Relaxed structures: VPt2Se6

In a sheet of VPt2Se6, every Se atom was replaced by S or Te. Each began in the structure of VPt2Se6, and the atoms and the in-plane lattice relaxed within its symmetry.

A sheet of VPt2Se6, spin-polarized, unstable to distortion according to a learned potential, relaxed in PBE (GPAW):
9
Lattice="9.6335 -0.0067 0 -0.6867 3.5787 0 0 0 15.8298" pbc="T T F"
Se 2.063 0.396 6.497
Se 8.284 1.59 6.455
Se 4.81 2.778 6.564
V 0 0 7.915
Pt 6.222 1.194 7.91
Pt 2.725 2.378 7.92
Se 4.137 0.794 9.266
Se 6.884 3.176 9.332
Se 0.663 1.982 9.375

A sheet of VPt2Se6, spin-polarized, unstable to distortion according to a learned potential, relaxed in vdW-DF-cx (SIESTA):
9
Lattice="9.5149 -0.0135 0 -0.6808 3.548 0 0 0 15.8298" pbc="T T F"
Se 2.028 0.389 6.435
Se 8.191 1.572 6.416
Se 4.755 2.752 6.513
V 0 0 7.915
Pt 6.156 1.181 7.919
Pt 2.678 2.353 7.911
Se 4.079 0.783 9.317
Se 0.643 1.963 9.414
Se 6.806 3.145 9.394

A sheet of VPt2S6, spin-polarized, unstable to distortion according to a learned potential, relaxed in PBE (GPAW):
9
Lattice="9.2025 -0.0126 0 -0.6583 3.4307 0 0 0 15.7964" pbc="T T F"
S 7.925 1.521 6.545
S 1.966 0.377 6.577
S 4.596 2.66 6.638
V 0 0 7.898
Pt 5.946 1.141 7.898
Pt 2.599 2.277 7.899
S 3.949 0.758 9.158
S 6.578 3.041 9.22
S 0.619 1.897 9.252

A sheet of VPt2S6, spin-polarized, unstable to distortion according to a learned potential, relaxed in vdW-DF-cx (SIESTA):
9
Lattice="9.0736 -0.0163 0 -0.6505 3.3901 0 0 0 15.7964" pbc="T T F"
S 1.929 0.37 6.533
S 7.822 1.501 6.514
S 4.533 2.627 6.608
V 0 0 7.898
Pt 5.873 1.127 7.902
Pt 2.55 2.247 7.894
S 3.89 0.747 9.188
S 0.601 1.873 9.282
S 6.494 3.004 9.263

A sheet of VPt2Te6, spin-polarized, unstable to distortion according to a learned potential, relaxed in PBE (GPAW):
9
Lattice="10.323 0.0103 0 -0.7294 3.8012 0 0 0 16.2311" pbc="T T F"
Te 8.831 1.695 6.515
Te 2.23 0.428 6.586
Te 5.156 2.96 6.665
V 0 0 8.116
Pt 6.657 1.277 8.106
Pt 2.937 2.534 8.126
Te 4.437 0.852 9.566
Te 7.363 3.384 9.645
Te 0.763 2.117 9.716

A sheet of VPt2Te6, spin-polarized, unstable to distortion according to a learned potential, relaxed in vdW-DF-cx (SIESTA):
9
Lattice="10.1607 -0.015 0 -0.7272 3.7898 0 0 0 16.2311" pbc="T T F"
Te 2.19 0.42 6.52
Te 8.721 1.673 6.474
Te 5.082 2.94 6.621
V 0 0 8.116
Pt 6.568 1.26 8.117
Pt 2.865 2.515 8.114
Te 4.351 0.835 9.61
Te 7.243 3.355 9.711
Te 0.713 2.101 9.757

A sheet of VPt2S6, held on the lattice of VPt2Se6, spin-polarized, relaxed in PBE (GPAW):
9
Lattice="9.6379 -0.0051 0 -0.6865 3.5774 0 0 0 15.8298" pbc="T T F"
S 2.081 0.399 6.713
S 8.267 1.586 6.661
S 4.807 2.777 6.711
V 0 0 7.915
Pt 6.193 1.188 7.896
Pt 2.758 2.384 7.934
S 4.144 0.795 9.119
S 6.871 3.173 9.117
S 0.684 1.986 9.169

A sheet of VPt2S6, held on the lattice of VPt2Se6, spin-polarized, relaxed in vdW-DF-cx (SIESTA):
9
Lattice="9.5156 -0.0133 0 -0.6808 3.548 0 0 0 15.8298" pbc="T T F"
S 8.174 1.568 6.625
S 2.044 0.392 6.672
S 4.747 2.75 6.684
V 0 0 7.915
Pt 6.123 1.175 7.899
Pt 2.711 2.36 7.931
S 4.088 0.784 9.146
S 0.661 1.966 9.205
S 6.79 3.142 9.158
